Relaxed structures: CuZnSn2O6

Hydrostatic pressure was applied to CuZnSn2O6. The atoms and the lattice relaxed at each pressure.

CuZnSn2O6 (R3), at 4 GPa, spin-polarized, relaxed in PBE:
{"group": "R3", "cell": {"a": 5.33, "c": 14.032}, "sites": [["Cu", "3a", 0, 0, 0.6412], ["O", "9b", 0.0074, 0.3038, 0.7499], ["O", "9b", 0.0319, 0.6692, 0.9146], ["Sn", "3a", 0, 0, 0.1486], ["Sn", "3a", 0, 0, 0.8523], ["Zn", "3a", 0, 0, 0.3646]]}

CuZnSn2O6 (R3), at 8 GPa, spin-polarized, relaxed in PBE:
{"group": "R3", "cell": {"a": 5.3, "c": 13.859}, "sites": [["Cu", "3a", 0, 0, 0.641], ["O", "9b", 0.0069, 0.3032, 0.7494], ["O", "9b", 0.0317, 0.6683, 0.915], ["Sn", "3a", 0, 0, 0.1479], ["Sn", "3a", 0, 0, 0.8531], ["Zn", "3a", 0, 0, 0.3647]]}

CuZnSn2O6 (R3), at 16 GPa, spin-polarized, relaxed in PBE:
{"group": "R3", "cell": {"a": 5.252, "c": 13.545}, "sites": [["Cu", "3a", 0, 0, 0.3596], ["O", "9b", 0.0003, 0.6984, 0.7508], ["O", "9b", 0.0373, 0.3646, 0.9181], ["Sn", "3a", 0, 0, 0.1456], ["Sn", "3a", 0, 0, 0.8534], ["Zn", "3a", 0, 0, 0.6346]]}
